Relaxed structures: Sc2Si2O7

In Sc2Si2O7, one O atom in 21 (site 3 of 3) was replaced by H or Br. All runs used one cell of 33 atoms, in which the atoms and the lattice relaxed.

Sc2Si2O7 (C2/m), relaxed in HISS:
{"group": "C2/m", "cell": {"a": 6.481, "b": 8.485, "c": 4.669, "beta": 102.73}, "sites": [["O", "2c", 0, 0, 0.5], ["O", "4i", 0.1066, 0.5, 0.2802], ["O", "8j", 0.2355, 0.1568, 0.2128], ["Sc", "4g", 0, 0.31, 0], ["Si", "4i", 0.224, 0, 0.4077]]}

H substituting for O (site 3 of 3) in Sc2Si2O7 (C2/m), 1 in 21, spin-polarized, relaxed in r2SCAN:
33
Lattice="-5.5495 -0.0594 -4.5698 -4.3812 -4.2211 4.5511 -4.3414 4.2487 4.6147" pbc="T T T"
Si -4.659 -0.221 -2.571
O -6.105 -0.645 -1.939
Si -7.687 -0.185 -1.726
O -3.717 0.012 -1.291
O -7.804 1.219 -0.914
O -8.089 -1.488 -0.793
Sc -6.321 -2.536 -0.28
Sc -6.588 2.674 0.02
O -5.12 -1.327 0.906
O -5.274 1.339 0.95
O -8.545 2.919 0.966
H -9.208 -3.124 1.281
O -9.477 0.004 1.31
O -2.745 -0.009 1.339
Si -5.522 -0.024 1.798
O -7.076 -0.198 2.186
Si -8.607 -0.045 2.662
O -4.737 0.063 3.212
O -11.396 0.039 3.29
O -8.772 1.323 3.546
O -5.66 2.979 3.541
O -5.813 -2.834 3.563
O -8.994 -1.321 3.596
Sc -4.324 1.616 4.541
Sc -7.678 -2.601 4.587
Sc -4.53 -1.494 4.559
Sc -7.514 2.675 4.602
O -6.263 1.381 5.545
O -6.434 -1.263 5.581
O -10.584 0.179 5.791
Si -6.666 0.091 6.454
O -8.226 0.205 6.854
Si -9.802 0.133 7.236

H substituting for O (site 3 of 3) in Sc2Si2O7 (C2/m), 1 in 21, spin-polarized, relaxed in PBEsol:
33
Lattice="-5.522 -0.057 -4.578 -4.3549 -4.2063 4.5558 -4.3221 4.2453 4.6236" pbc="T T T"
Si -4.632 -0.213 -2.572
O -6.079 -0.635 -1.919
Si -7.673 -0.176 -1.719
O -3.673 0.02 -1.294
O -7.786 1.236 -0.903
O -8.064 -1.495 -0.788
Sc -6.291 -2.525 -0.283
Sc -6.555 2.678 0.024
O -5.085 -1.333 0.904
O -5.241 1.35 0.956
O -8.514 2.914 0.965
H -9.148 -3.083 1.283
O -9.444 0 1.295
O -2.745 -0.002 1.341
Si -5.483 -0.024 1.799
O -7.042 -0.207 2.192
Si -8.58 -0.041 2.665
O -4.697 0.061 3.231
O -11.326 0.049 3.293
O -8.734 1.338 3.546
O -5.761 -2.814 3.576
O -8.963 -1.324 3.603
O -5.623 2.969 3.552
Sc -4.299 1.633 4.549
Sc -7.64 -2.594 4.594
Sc -4.51 -1.485 4.561
Sc -7.478 2.679 4.609
O -6.21 1.397 5.542
O -6.381 -1.264 5.577
O -10.555 0.194 5.797
Si -6.611 0.099 6.452
O -8.182 0.214 6.834
Si -9.758 0.143 7.241

H substituting for O (site 3 of 3) in Sc2Si2O7 (C2/m), 1 in 21, spin-polarized, relaxed in HSE06:
33
Lattice="-5.5317 -0.0639 -4.576 -4.3862 -4.2276 4.5764 -4.3347 4.2366 4.6342" pbc="T T T"
Si -4.636 -0.231 -2.584
O -6.092 -0.639 -1.98
Si -7.67 -0.192 -1.734
O -3.716 -0.011 -1.283
O -7.777 1.212 -0.921
O -8.036 -1.485 -0.778
Sc -6.313 -2.554 -0.256
Sc -6.585 2.657 0.021
O -5.135 -1.33 0.904
O -5.275 1.331 0.937
O -8.517 2.887 0.981
H -9.152 -3.139 1.296
O -2.753 -0.02 1.334
O -9.443 0.016 1.356
Si -5.507 -0.023 1.805
O -7.049 -0.184 2.242
Si -8.583 -0.052 2.704
O -4.688 0.072 3.192
O -11.38 0.021 3.321
O -5.853 -2.845 3.582
O -8.971 -1.332 3.629
O -8.766 1.308 3.598
O -5.656 2.961 3.566
Sc -7.675 -2.613 4.611
Sc -4.521 -1.493 4.589
Sc -4.328 1.558 4.567
Sc -7.503 2.657 4.627
O -6.471 -1.277 5.621
O -6.279 1.354 5.573
O -10.577 0.153 5.828
Si -6.683 0.073 6.495
O -8.235 0.206 6.917
Si -9.812 0.113 7.289

H substituting for O (site 3 of 3) in Sc2Si2O7 (C2/m), 1 in 21, spin-polarized, relaxed in HISS:
33
Lattice="-5.5214 -0.0669 -4.5356 -4.3807 -4.2282 4.5367 -4.3247 4.2322 4.5938" pbc="T T T"
Si -4.618 -0.22 -2.573
O -6.079 -0.583 -1.993
Si -7.654 -0.186 -1.717
O -3.71 -0.037 -1.27
O -7.782 1.213 -0.914
O -7.986 -1.475 -0.771
Sc -6.306 -2.567 -0.238
Sc -6.564 2.644 0.005
O -5.127 -1.334 0.919
O -5.273 1.311 0.935
O -8.516 2.884 0.96
H -9.06 -3.134 1.277
O -9.423 0.036 1.319
O -2.766 -0.024 1.328
Si -5.498 -0.03 1.817
O -7.041 -0.19 2.228
Si -8.576 -0.054 2.667
O -4.693 0.085 3.202
O -11.363 0.016 3.287
O -5.878 -2.869 3.545
O -5.614 2.956 3.54
O -8.97 -1.333 3.581
O -8.755 1.296 3.567
Sc -4.313 1.58 4.525
Sc -7.677 -2.619 4.574
Sc -4.488 -1.598 4.57
Sc -7.499 2.645 4.597
O -6.252 1.349 5.52
O -6.501 -1.279 5.576
O -10.555 0.121 5.777
Si -6.675 0.073 6.43
O -8.221 0.245 6.855
Si -9.788 0.104 7.225

Br substituting for O (site 3 of 3) in Sc2Si2O7 (C2/m), 1 in 21, spin-polarized, relaxed in r2SCAN:
33
Lattice="-5.5616 0.0562 -4.6681 -4.3213 -4.3375 4.675 -4.3561 4.304 4.6111" pbc="T T T"
Si -4.565 -0.546 -2.435
O -6.103 -0.733 -2.013
Si -7.645 -0.087 -1.844
O -3.699 -0.122 -1.174
O -7.697 1.325 -1.049
O -8.161 -1.345 -0.94
Sc -6.415 -2.554 -0.201
Sc -6.537 2.78 -0.087
O -5.272 1.385 0.815
O -5.198 -1.299 0.928
O -8.413 2.761 1.046
Br -8.834 -2.913 1.212
O -2.684 0.019 1.317
O -9.508 0.07 1.309
Si -5.569 0.074 1.731
O -7.107 -0.009 2.181
Si -8.642 0.046 2.68
O -4.741 0.208 3.113
O -11.373 0.071 3.307
O -5.856 -2.87 3.574
O -8.855 1.417 3.579
O -5.649 3.068 3.607
O -8.905 -1.229 3.682
Sc -4.655 -1.327 4.455
Sc -4.328 1.597 4.591
Sc -7.639 -2.664 4.657
Sc -7.505 2.679 4.726
O -6.475 -1.27 5.639
O -6.269 1.351 5.631
O -10.477 0.08 5.869
Si -6.652 0.062 6.567
O -8.186 0.215 7.033
Si -9.772 0.082 7.359

Br substituting for O (site 3 of 3) in Sc2Si2O7 (C2/m), 1 in 21, spin-polarized, relaxed in PBEsol:
33
Lattice="-5.5391 0.0468 -4.6673 -4.2991 -4.3178 4.6601 -4.3353 4.3061 4.6152" pbc="T T T"
Si -4.548 -0.567 -2.412
O -6.088 -0.717 -1.954
Si -7.647 -0.083 -1.826
O -3.639 -0.128 -1.174
O -7.715 1.335 -1.024
O -8.155 -1.367 -0.939
Sc -6.396 -2.546 -0.21
Sc -6.511 2.786 -0.079
O -5.243 1.388 0.816
O -5.147 -1.312 0.934
O -8.408 2.762 1.029
Br -8.78 -2.886 1.237
O -2.681 0.031 1.318
O -9.488 0.069 1.268
Si -5.533 0.066 1.73
O -7.084 -0.025 2.155
Si -8.625 0.059 2.659
O -4.724 0.201 3.141
O -11.307 0.075 3.294
O -8.815 1.453 3.543
O -5.811 -2.854 3.57
O -5.578 3.06 3.617
O -8.881 -1.212 3.679
Sc -4.637 -1.356 4.442
Sc -7.608 -2.651 4.639
Sc -4.292 1.623 4.573
Sc -7.477 2.682 4.743
O -6.428 -1.263 5.612
O -6.193 1.38 5.606
O -10.447 0.084 5.86
Si -6.587 0.081 6.537
O -8.135 0.269 6.975
Si -9.717 0.097 7.341

Br substituting for O (site 3 of 3) in Sc2Si2O7 (C2/m), 1 in 21, spin-polarized, relaxed in HSE06:
33
Lattice="-5.5508 0.0608 -4.6767 -4.3208 -4.3344 4.6973 -4.357 4.2951 4.6263" pbc="T T T"
Si -4.555 -0.529 -2.456
O -6.093 -0.71 -2.054
Si -7.634 -0.08 -1.85
O -3.705 -0.119 -1.178
O -7.675 1.329 -1.057
O -8.124 -1.332 -0.925
Sc -6.404 -2.558 -0.191
Sc -6.535 2.774 -0.08
O -5.27 1.385 0.819
O -5.21 -1.291 0.917
O -8.406 2.765 1.048
Br -8.797 -2.892 1.225
O -2.694 0.011 1.32
O -9.491 0.064 1.346
Si -5.563 0.075 1.736
O -7.092 0.001 2.218
Si -8.628 0.04 2.713
O -4.72 0.195 3.104
O -11.365 0.069 3.33
O -5.855 -2.869 3.603
O -8.851 1.409 3.608
O -5.668 3.056 3.617
O -8.89 -1.235 3.713
Sc -4.645 -1.299 4.487
Sc -4.343 1.558 4.615
Sc -7.632 -2.666 4.686
Sc -7.502 2.676 4.734
O -6.481 -1.275 5.668
O -6.293 1.338 5.657
O -10.471 0.079 5.902
Si -6.661 0.052 6.6
O -8.191 0.195 7.079
Si -9.778 0.075 7.399

Br substituting for O (site 3 of 3) in Sc2Si2O7 (C2/m), 1 in 21, spin-polarized, relaxed in HISS:
33
Lattice="-5.5406 0.0631 -4.6717 -4.3025 -4.3143 4.6824 -4.3413 4.2759 4.6098" pbc="T T T"
Si -4.545 -0.53 -2.444
O -6.077 -0.709 -2.044
Si -7.613 -0.08 -1.856
O -3.703 -0.106 -1.177
O -7.656 1.321 -1.064
O -8.112 -1.32 -0.935
Sc -6.387 -2.54 -0.2
Sc -6.518 2.765 -0.083
O -5.253 1.38 0.815
O -5.189 -1.279 0.901
O -8.369 2.754 1.054
Br -8.789 -2.894 1.202
O -2.676 0.013 1.317
O -9.466 0.055 1.34
Si -5.548 0.073 1.721
O -7.075 -0.006 2.187
Si -8.599 0.039 2.693
O -4.717 0.184 3.084
O -11.334 0.071 3.312
O -5.822 -2.847 3.588
O -8.818 1.403 3.582
O -5.666 3.051 3.592
O -8.857 -1.226 3.693
Sc -4.626 -1.278 4.476
Sc -4.317 1.558 4.594
Sc -7.605 -2.653 4.671
Sc -7.472 2.663 4.708
O -6.45 -1.262 5.649
O -6.272 1.335 5.648
O -10.431 0.094 5.878
Si -6.634 0.054 6.583
O -8.161 0.179 7.055
Si -9.743 0.082 7.368
